Relaxed structures: Fe4Ni3

A uniaxial stress strained Fe4Ni3 along [001]. Positive strain is tensile. The atoms and the rest of the lattice relaxed, so that the only stress is the imposed one.

Fe4Ni3 (I4/mmm), spin-polarized, relaxed in r2SCAN (VASP):
{"group": "I4/mmm", "cell": {"a": 2.491, "c": 25.476}, "sites": [["Fe", "4e", 0, 0, 0.1462], ["Fe", "4e", 0, 0, 0.4302], ["Ni", "2a", 0, 0, 0], ["Ni", "4e", 0, 0, 0.2839]]}

Fe4Ni3 (I4/mmm), spin-polarized, relaxed in PBEsol (VASP):
{"group": "I4/mmm", "cell": {"a": 2.442, "c": 25.311}, "sites": [["Fe", "4e", 0, 0, 0.1454], ["Fe", "4e", 0, 0, 0.4295], ["Ni", "2a", 0, 0, 0], ["Ni", "4e", 0, 0, 0.2848]]}

Fe4Ni3 (I4/mmm), -1.2% uniaxial strain along [001], spin-polarized, relaxed in r2SCAN (VASP):
{"group": "I4/mmm", "cell": {"a": 2.502, "c": 25.171}, "sites": [["Fe", "4e", 0, 0, 0.1463], ["Fe", "4e", 0, 0, 0.4302], ["Ni", "2a", 0, 0, 0], ["Ni", "4e", 0, 0, 0.2839]]}

Fe4Ni3 (I4/mmm), -1.2% uniaxial strain along [001], spin-polarized, relaxed in PBEsol (VASP):
{"group": "I4/mmm", "cell": {"a": 2.451, "c": 25.007}, "sites": [["Fe", "4e", 0, 0, 0.1455], ["Fe", "4e", 0, 0, 0.4295], ["Ni", "2a", 0, 0, 0], ["Ni", "4e", 0, 0, 0.2848]]}

Fe4Ni3 (I4/mmm), -2.4% uniaxial strain along [001], spin-polarized, relaxed in r2SCAN (VASP):
{"group": "I4/mmm", "cell": {"a": 2.514, "c": 24.865}, "sites": [["Fe", "4e", 0, 0, 0.1463], ["Fe", "4e", 0, 0, 0.4301], ["Ni", "2a", 0, 0, 0], ["Ni", "4e", 0, 0, 0.284]]}

Fe4Ni3 (I4/mmm), -2.4% uniaxial strain along [001], spin-polarized, relaxed in PBEsol (VASP):
{"group": "I4/mmm", "cell": {"a": 2.462, "c": 24.703}, "sites": [["Fe", "4e", 0, 0, 0.1455], ["Fe", "4e", 0, 0, 0.4295], ["Ni", "2a", 0, 0, 0], ["Ni", "4e", 0, 0, 0.2848]]}

Fe4Ni3 (I4/mmm), -3.6% uniaxial strain along [001], spin-polarized, relaxed in r2SCAN (VASP):
{"group": "I4/mmm", "cell": {"a": 2.528, "c": 24.559}, "sites": [["Fe", "4e", 0, 0, 0.1464], ["Fe", "4e", 0, 0, 0.4301], ["Ni", "2a", 0, 0, 0], ["Ni", "4e", 0, 0, 0.2841]]}

Fe4Ni3 (I4/mmm), -3.6% uniaxial strain along [001], spin-polarized, relaxed in PBEsol (VASP):
{"group": "I4/mmm", "cell": {"a": 2.474, "c": 24.4}, "sites": [["Fe", "4e", 0, 0, 0.1456], ["Fe", "4e", 0, 0, 0.4295], ["Ni", "2a", 0, 0, 0], ["Ni", "4e", 0, 0, 0.2849]]}

Fe4Ni3 (I4/mmm), -3.6% uniaxial strain along [001], other dimensions held, spin-polarized, relaxed in r2SCAN (VASP):
{"group": "I4/mmm", "cell": {"a": 2.491, "c": 24.559}, "sites": [["Fe", "4e", 0, 0, 0.1462], ["Fe", "4e", 0, 0, 0.43], ["Ni", "2a", 0, 0, 0], ["Ni", "4e", 0, 0, 0.284]]}

Fe4Ni3 (I4/mmm), -3.6% uniaxial strain along [001], other dimensions held, spin-polarized, relaxed in PBEsol (VASP):
{"group": "I4/mmm", "cell": {"a": 2.442, "c": 24.4}, "sites": [["Fe", "4e", 0, 0, 0.1455], ["Fe", "4e", 0, 0, 0.4294], ["Ni", "2a", 0, 0, 0], ["Ni", "4e", 0, 0, 0.2849]]}
